Relaxed structures: In4Ga2AsSb5

In In4Ga2AsSb5, one In atom in 12 (site 2 of 4) was replaced by Sn, Hg or Pb. All runs used one cell of 36 atoms, in which the atoms and the lattice relaxed.

In4Ga2AsSb5 (P3m1), relaxed in vdW-DF3-opt1 (Quantum ESPRESSO):
{"group": "P3m1", "cell": {"a": 4.462, "c": 22.15}, "sites": [["As", "1c", "2/3", "1/3", 0.8814], ["Ga", "1c", "2/3", "1/3", 0.6794], ["Ga", "1c", "2/3", "1/3", 0.9933], ["In", "1b", "1/3", "2/3", 0.1587], ["In", "1b", "1/3", "2/3", 0.5104], ["In", "1b", "1/3", "2/3", 0.8456], ["In", "1c", "2/3", "1/3", 0.3345], ["Sb", "1b", "1/3", "2/3", 0.0312], ["Sb", "1b", "1/3", "2/3", 0.3829], ["Sb", "1b", "1/3", "2/3", 0.7167], ["Sb", "1c", "2/3", "1/3", 0.2074], ["Sb", "1c", "2/3", "1/3", 0.5585]]}

In4Ga2AsSb5 (P3m1), relaxed in PBE0 (our DFT code):
{"group": "P3m1", "cell": {"a": 4.461, "c": 22.015}, "sites": [["As", "1b", "1/3", "2/3", 0.1183], ["Ga", "1b", "1/3", "2/3", 0.0053], ["Ga", "1b", "1/3", "2/3", 0.3229], ["In", "1b", "1/3", "2/3", 0.6641], ["In", "1c", "2/3", "1/3", 0.1557], ["In", "1c", "2/3", "1/3", 0.49], ["In", "1c", "2/3", "1/3", 0.8385], ["Sb", "1b", "1/3", "2/3", 0.4435], ["Sb", "1b", "1/3", "2/3", 0.7921], ["Sb", "1c", "2/3", "1/3", 0.2847], ["Sb", "1c", "2/3", "1/3", 0.6178], ["Sb", "1c", "2/3", "1/3", 0.9671]]}

In4Ga2AsSb5 (P3m1), relaxed in LDA (CP2K):
{"group": "P3m1", "cell": {"a": 4.412, "c": 21.879}, "sites": [["As", "1b", "1/3", "2/3", 0.1186], ["Ga", "1b", "1/3", "2/3", 0.0062], ["Ga", "1b", "1/3", "2/3", 0.3208], ["In", "1b", "1/3", "2/3", 0.6654], ["In", "1c", "2/3", "1/3", 0.1548], ["In", "1c", "2/3", "1/3", 0.4897], ["In", "1c", "2/3", "1/3", 0.8409], ["Sb", "1b", "1/3", "2/3", 0.4418], ["Sb", "1b", "1/3", "2/3", 0.7925], ["Sb", "1c", "2/3", "1/3", 0.2836], ["Sb", "1c", "2/3", "1/3", 0.6172], ["Sb", "1c", "2/3", "1/3", 0.9684]]}

Sn substituting for In (site 2 of 4) in In4Ga2AsSb5 (P3m1), 1 in 12, relaxed in r2SCAN (our DFT code):
{"group": "P31m", "cell": {"a": 7.775, "c": 22.125}, "sites": [["As", "3c", 0, 0.3335, 0.8815], ["Ga", "3c", 0, 0.3332, 0.6814], ["Ga", "3c", 0, 0.3335, 0.9941], ["In", "1a", 0, 0, 0.1589], ["In", "1a", 0, 0, 0.8463], ["In", "2b", "1/3", "2/3", 0.1592], ["In", "2b", "1/3", "2/3", 0.5088], ["In", "2b", "1/3", "2/3", 0.8461], ["In", "3c", 0, 0.3348, 0.3338], ["Sb", "1a", 0, 0, 0.031], ["Sb", "1a", 0, 0, 0.3814], ["Sb", "1a", 0, 0, 0.7162], ["Sb", "2b", "1/3", "2/3", 0.0312], ["Sb", "2b", "1/3", "2/3", 0.3815], ["Sb", "2b", "1/3", "2/3", 0.7161], ["Sb", "3c", 0, 0.3331, 0.2065], ["Sb", "3c", 0, 0.3371, 0.5592], ["Sn", "1a", 0, 0, 0.5114]]}

Sn substituting for In (site 2 of 4) in In4Ga2AsSb5 (P3m1), 1 in 12, relaxed in PBEsol (our DFT code):
{"group": "P31m", "cell": {"a": 7.737, "c": 21.998}, "sites": [["As", "3c", 0, 0.3335, 0.8812], ["Ga", "3c", 0, 0.3332, 0.6816], ["Ga", "3c", 0, 0.3336, 0.9943], ["In", "1a", 0, 0, 0.1588], ["In", "1a", 0, 0, 0.8463], ["In", "2b", "1/3", "2/3", 0.1592], ["In", "2b", "1/3", "2/3", 0.5086], ["In", "2b", "1/3", "2/3", 0.8461], ["In", "3c", 0, 0.3345, 0.3338], ["Sb", "1a", 0, 0, 0.0308], ["Sb", "1a", 0, 0, 0.3815], ["Sb", "1a", 0, 0, 0.7162], ["Sb", "2b", "1/3", "2/3", 0.0311], ["Sb", "2b", "1/3", "2/3", 0.3812], ["Sb", "2b", "1/3", "2/3", 0.7161], ["Sb", "3c", 0, 0.333, 0.2064], ["Sb", "3c", 0, 0.3378, 0.5593], ["Sn", "1a", 0, 0, 0.5116]]}

Sn substituting for In (site 2 of 4) in In4Ga2AsSb5 (P3m1), 1 in 12, relaxed in r2SCAN+rVV10 (our DFT code):
{"group": "P31m", "cell": {"a": 7.734, "c": 22.023}, "sites": [["As", "3c", 0, 0.3335, 0.8813], ["Ga", "3c", 0, 0.3333, 0.6815], ["Ga", "3c", 0, 0.3336, 0.994], ["In", "1a", 0, 0, 0.1587], ["In", "1a", 0, 0, 0.8462], ["In", "2b", "1/3", "2/3", 0.159], ["In", "2b", "1/3", "2/3", 0.5087], ["In", "2b", "1/3", "2/3", 0.846], ["In", "3c", 0, 0.3346, 0.3338], ["Sb", "1a", 0, 0, 0.0308], ["Sb", "1a", 0, 0, 0.3817], ["Sb", "1a", 0, 0, 0.7162], ["Sb", "2b", "1/3", "2/3", 0.0311], ["Sb", "2b", "1/3", "2/3", 0.3815], ["Sb", "2b", "1/3", "2/3", 0.7161], ["Sb", "3c", 0, 0.333, 0.2065], ["Sb", "3c", 0, 0.3373, 0.5594], ["Sn", "1a", 0, 0, 0.5116]]}

Sn substituting for In (site 2 of 4) in In4Ga2AsSb5 (P3m1), 1 in 12, relaxed in HSE06 (our DFT code):
{"group": "P31m", "cell": {"a": 7.761, "c": 22.167}, "sites": [["As", "3c", 0, 0.3332, 0.8816], ["Ga", "3c", 0, 0.3331, 0.9942], ["Ga", "3c", 0, 0.3338, 0.6808], ["In", "1a", 0, 0, 0.1601], ["In", "1a", 0, 0, 0.8456], ["In", "2b", "1/3", "2/3", 0.1594], ["In", "2b", "1/3", "2/3", 0.5087], ["In", "2b", "1/3", "2/3", 0.8459], ["In", "3c", 0, 0.3353, 0.3337], ["Sb", "1a", 0, 0, 0.0323], ["Sb", "1a", 0, 0, 0.3799], ["Sb", "1a", 0, 0, 0.7161], ["Sb", "2b", "1/3", "2/3", 0.0318], ["Sb", "2b", "1/3", "2/3", 0.3815], ["Sb", "2b", "1/3", "2/3", 0.7166], ["Sb", "3c", 0, 0.3341, 0.2067], ["Sb", "3c", 0, 0.3366, 0.559], ["Sn", "1a", 0, 0, 0.5103]]}

Sn substituting for In (site 2 of 4) in In4Ga2AsSb5 (P3m1), 1 in 12, relaxed in LDA (CP2K):
{"group": "P31m", "cell": {"a": 7.67, "c": 21.811}, "sites": [["As", "3c", 0, 0.3336, 0.8813], ["Ga", "3c", 0, 0.333, 0.6814], ["Ga", "3c", 0, 0.3337, 0.9946], ["In", "1a", 0, 0, 0.1589], ["In", "1a", 0, 0, 0.8461], ["In", "2b", "1/3", "2/3", 0.1594], ["In", "2b", "1/3", "2/3", 0.5086], ["In", "2b", "1/3", "2/3", 0.8457], ["In", "3c", 0, 0.3343, 0.334], ["Sb", "1a", 0, 0, 0.0309], ["Sb", "1a", 0, 0, 0.3819], ["Sb", "1a", 0, 0, 0.7162], ["Sb", "2b", "1/3", "2/3", 0.0314], ["Sb", "2b", "1/3", "2/3", 0.3812], ["Sb", "2b", "1/3", "2/3", 0.7158], ["Sb", "3c", 0, 0.3328, 0.2065], ["Sb", "3c", 0, 0.3366, 0.559], ["Sn", "1a", 0, 0, 0.5117]]}

Hg substituting for In (site 2 of 4) in In4Ga2AsSb5 (P3m1), 1 in 12, spin-polarized, relaxed in r2SCAN (our DFT code):
{"group": "P31m", "cell": {"a": 7.704, "c": 22.257}, "sites": [["As", "3c", 0, 0.3329, 0.8821], ["Ga", "3c", 0, 0.3328, 0.993], ["Ga", "3c", 0, 0.3346, 0.6771], ["Hg", "1a", 0, 0, 0.5087], ["In", "1a", 0, 0, 0.1598], ["In", "1a", 0, 0, 0.8432], ["In", "2b", "1/3", "2/3", 0.1587], ["In", "2b", "1/3", "2/3", 0.5123], ["In", "2b", "1/3", "2/3", 0.8441], ["In", "3c", 0, 0.3319, 0.3356], ["Sb", "1a", 0, 0, 0.0325], ["Sb", "1a", 0, 0, 0.3837], ["Sb", "1a", 0, 0, 0.7153], ["Sb", "2b", "1/3", "2/3", 0.0317], ["Sb", "2b", "1/3", "2/3", 0.3841], ["Sb", "2b", "1/3", "2/3", 0.7162], ["Sb", "3c", 0, 0.3286, 0.5581], ["Sb", "3c", 0, 0.3345, 0.2083]]}

Hg substituting for In (site 2 of 4) in In4Ga2AsSb5 (P3m1), 1 in 12, spin-polarized, relaxed in PBEsol (our DFT code):
{"group": "P31m", "cell": {"a": 7.678, "c": 22.133}, "sites": [["As", "3c", 0, 0.3329, 0.8819], ["Ga", "3c", 0, 0.3328, 0.9934], ["Ga", "3c", 0, 0.3345, 0.678], ["Hg", "1a", 0, 0, 0.5083], ["In", "1a", 0, 0, 0.1592], ["In", "1a", 0, 0, 0.844], ["In", "2b", "1/3", "2/3", 0.1581], ["In", "2b", "1/3", "2/3", 0.512], ["In", "2b", "1/3", "2/3", 0.8449], ["In", "3c", 0, 0.3319, 0.3352], ["Sb", "1a", 0, 0, 0.0319], ["Sb", "1a", 0, 0, 0.3838], ["Sb", "1a", 0, 0, 0.7157], ["Sb", "2b", "1/3", "2/3", 0.031], ["Sb", "2b", "1/3", "2/3", 0.3839], ["Sb", "2b", "1/3", "2/3", 0.7165], ["Sb", "3c", 0, 0.3275, 0.5582], ["Sb", "3c", 0, 0.3345, 0.208]]}

Hg substituting for In (site 2 of 4) in In4Ga2AsSb5 (P3m1), 1 in 12, spin-polarized, relaxed in r2SCAN+rVV10 (our DFT code):
{"group": "P31m", "cell": {"a": 7.66, "c": 22.163}, "sites": [["As", "3c", 0, 0.3328, 0.882], ["Ga", "3c", 0, 0.3327, 0.993], ["Ga", "3c", 0, 0.3345, 0.6772], ["Hg", "1a", 0, 0, 0.5082], ["In", "1a", 0, 0, 0.1597], ["In", "1a", 0, 0, 0.8432], ["In", "2b", "1/3", "2/3", 0.1585], ["In", "2b", "1/3", "2/3", 0.5123], ["In", "2b", "1/3", "2/3", 0.844], ["In", "3c", 0, 0.3322, 0.3354], ["Sb", "1a", 0, 0, 0.0325], ["Sb", "1a", 0, 0, 0.3837], ["Sb", "1a", 0, 0, 0.7154], ["Sb", "2b", "1/3", "2/3", 0.0316], ["Sb", "2b", "1/3", "2/3", 0.3844], ["Sb", "2b", "1/3", "2/3", 0.7163], ["Sb", "3c", 0, 0.328, 0.5582], ["Sb", "3c", 0, 0.3346, 0.2084]]}

Hg substituting for In (site 2 of 4) in In4Ga2AsSb5 (P3m1), 1 in 12, spin-polarized, relaxed in LDA (CP2K):
{"group": "P31m", "cell": {"a": 7.611, "c": 21.976}, "sites": [["As", "3c", 0, 0.3328, 0.882], ["Ga", "3c", 0, 0.3327, 0.9935], ["Ga", "3c", 0, 0.3346, 0.6778], ["Hg", "1a", 0, 0, 0.5083], ["In", "1a", 0, 0, 0.1594], ["In", "1a", 0, 0, 0.8436], ["In", "2b", "1/3", "2/3", 0.1583], ["In", "2b", "1/3", "2/3", 0.5117], ["In", "2b", "1/3", "2/3", 0.8445], ["In", "3c", 0, 0.332, 0.3352], ["Sb", "1a", 0, 0, 0.0322], ["Sb", "1a", 0, 0, 0.3838], ["Sb", "1a", 0, 0, 0.7155], ["Sb", "2b", "1/3", "2/3", 0.0314], ["Sb", "2b", "1/3", "2/3", 0.3839], ["Sb", "2b", "1/3", "2/3", 0.7165], ["Sb", "3c", 0, 0.3283, 0.5582], ["Sb", "3c", 0, 0.3345, 0.2082]]}

Pb substituting for In (site 2 of 4) in In4Ga2AsSb5 (P3m1), 1 in 12, relaxed in r2SCAN (our DFT code):
{"group": "P31m", "cell": {"a": 7.779, "c": 22.199}, "sites": [["As", "3c", 0, 0.3328, 0.8817], ["Ga", "3c", 0, 0.3328, 0.9938], ["Ga", "3c", 0, 0.3349, 0.6817], ["In", "1a", 0, 0, 0.1595], ["In", "1a", 0, 0, 0.8459], ["In", "2b", "1/3", "2/3", 0.1585], ["In", "2b", "1/3", "2/3", 0.5085], ["In", "2b", "1/3", "2/3", 0.8468], ["In", "3c", 0, 0.3363, 0.333], ["Pb", "1a", 0, 0, 0.5111], ["Sb", "1a", 0, 0, 0.0317], ["Sb", "1a", 0, 0, 0.3776], ["Sb", "1a", 0, 0, 0.7161], ["Sb", "2b", "1/3", "2/3", 0.031], ["Sb", "2b", "1/3", "2/3", 0.3814], ["Sb", "2b", "1/3", "2/3", 0.7176], ["Sb", "3c", 0, 0.3343, 0.2059], ["Sb", "3c", 0, 0.3461, 0.5605]]}

Pb substituting for In (site 2 of 4) in In4Ga2AsSb5 (P3m1), 1 in 12, relaxed in PBEsol (our DFT code):
{"group": "P31m", "cell": {"a": 7.741, "c": 22.066}, "sites": [["As", "3c", 0, 0.3328, 0.8815], ["Ga", "3c", 0, 0.3328, 0.9941], ["Ga", "3c", 0, 0.335, 0.6821], ["In", "1a", 0, 0, 0.1593], ["In", "1a", 0, 0, 0.8457], ["In", "2b", "1/3", "2/3", 0.1584], ["In", "2b", "1/3", "2/3", 0.5083], ["In", "2b", "1/3", "2/3", 0.8469], ["In", "3c", 0, 0.3358, 0.333], ["Pb", "1a", 0, 0, 0.5117], ["Sb", "1a", 0, 0, 0.0315], ["Sb", "1a", 0, 0, 0.3781], ["Sb", "1a", 0, 0, 0.716], ["Sb", "2b", "1/3", "2/3", 0.0308], ["Sb", "2b", "1/3", "2/3", 0.3812], ["Sb", "2b", "1/3", "2/3", 0.7176], ["Sb", "3c", 0, 0.3342, 0.2059], ["Sb", "3c", 0, 0.3468, 0.5607]]}

Pb substituting for In (site 2 of 4) in In4Ga2AsSb5 (P3m1), 1 in 12, relaxed in vdW-DF3-opt1 (Quantum ESPRESSO):
{"group": "P31m", "cell": {"a": 7.765, "c": 22.156}, "sites": [["As", "3c", 0, 0.3328, 0.8816], ["Ga", "3c", 0, 0.3327, 0.9939], ["Ga", "3c", 0, 0.3352, 0.6824], ["In", "1a", 0, 0, 0.1589], ["In", "1a", 0, 0, 0.8456], ["In", "2b", "1/3", "2/3", 0.1579], ["In", "2b", "1/3", "2/3", 0.5084], ["In", "2b", "1/3", "2/3", 0.8469], ["In", "3c", 0, 0.3355, 0.3329], ["Pb", "1a", 0, 0, 0.5122], ["Sb", "1a", 0, 0, 0.0312], ["Sb", "1a", 0, 0, 0.3785], ["Sb", "1a", 0, 0, 0.7159], ["Sb", "2b", "1/3", "2/3", 0.0304], ["Sb", "2b", "1/3", "2/3", 0.3812], ["Sb", "2b", "1/3", "2/3", 0.7177], ["Sb", "3c", 0, 0.3342, 0.2058], ["Sb", "3c", 0, 0.3475, 0.561]]}

Pb substituting for In (site 2 of 4) in In4Ga2AsSb5 (P3m1), 1 in 12, relaxed in r2SCAN+rVV10 (our DFT code):
{"group": "P31m", "cell": {"a": 7.737, "c": 22.095}, "sites": [["As", "3c", 0, 0.3328, 0.8816], ["Ga", "3c", 0, 0.3327, 0.9938], ["Ga", "3c", 0, 0.335, 0.6819], ["In", "1a", 0, 0, 0.1594], ["In", "1a", 0, 0, 0.8457], ["In", "2b", "1/3", "2/3", 0.1583], ["In", "2b", "1/3", "2/3", 0.5084], ["In", "2b", "1/3", "2/3", 0.8468], ["In", "3c", 0, 0.3361, 0.333], ["Pb", "1a", 0, 0, 0.5113], ["Sb", "1a", 0, 0, 0.0316], ["Sb", "1a", 0, 0, 0.3781], ["Sb", "1a", 0, 0, 0.7161], ["Sb", "2b", "1/3", "2/3", 0.0308], ["Sb", "2b", "1/3", "2/3", 0.3814], ["Sb", "2b", "1/3", "2/3", 0.7177], ["Sb", "3c", 0, 0.3343, 0.206], ["Sb", "3c", 0, 0.3462, 0.5607]]}

Pb substituting for In (site 2 of 4) in In4Ga2AsSb5 (P3m1), 1 in 12, relaxed in HSE06 (our DFT code):
{"group": "P31m", "cell": {"a": 7.772, "c": 22.197}, "sites": [["As", "3c", 0, 0.3327, 0.8818], ["Ga", "3c", 0, 0.3326, 0.9942], ["Ga", "3c", 0, 0.3354, 0.6812], ["In", "1a", 0, 0, 0.1606], ["In", "1a", 0, 0, 0.845], ["In", "2b", "1/3", "2/3", 0.1589], ["In", "2b", "1/3", "2/3", 0.5089], ["In", "2b", "1/3", "2/3", 0.8465], ["In", "3c", 0, 0.3367, 0.3332], ["Pb", "1a", 0, 0, 0.5102], ["Sb", "1a", 0, 0, 0.0326], ["Sb", "1a", 0, 0, 0.3765], ["Sb", "1a", 0, 0, 0.7157], ["Sb", "2b", "1/3", "2/3", 0.0315], ["Sb", "2b", "1/3", "2/3", 0.3815], ["Sb", "2b", "1/3", "2/3", 0.7176], ["Sb", "3c", 0, 0.335, 0.206], ["Sb", "3c", 0, 0.3452, 0.5601]]}

Pb substituting for In (site 2 of 4) in In4Ga2AsSb5 (P3m1), 1 in 12, relaxed in LDA (CP2K):
{"group": "P31m", "cell": {"a": 7.671, "c": 21.872}, "sites": [["As", "3c", 0, 0.3331, 0.8815], ["Ga", "3c", 0, 0.333, 0.9943], ["Ga", "3c", 0, 0.3345, 0.6816], ["In", "1a", 0, 0, 0.1594], ["In", "1a", 0, 0, 0.8456], ["In", "2b", "1/3", "2/3", 0.1588], ["In", "2b", "1/3", "2/3", 0.5083], ["In", "2b", "1/3", "2/3", 0.8462], ["In", "3c", 0, 0.3353, 0.3334], ["Pb", "1a", 0, 0, 0.5117], ["Sb", "1a", 0, 0, 0.0315], ["Sb", "1a", 0, 0, 0.3793], ["Sb", "1a", 0, 0, 0.7161], ["Sb", "2b", "1/3", "2/3", 0.0312], ["Sb", "2b", "1/3", "2/3", 0.3812], ["Sb", "2b", "1/3", "2/3", 0.7171], ["Sb", "3c", 0, 0.3338, 0.2062], ["Sb", "3c", 0, 0.3435, 0.56]]}
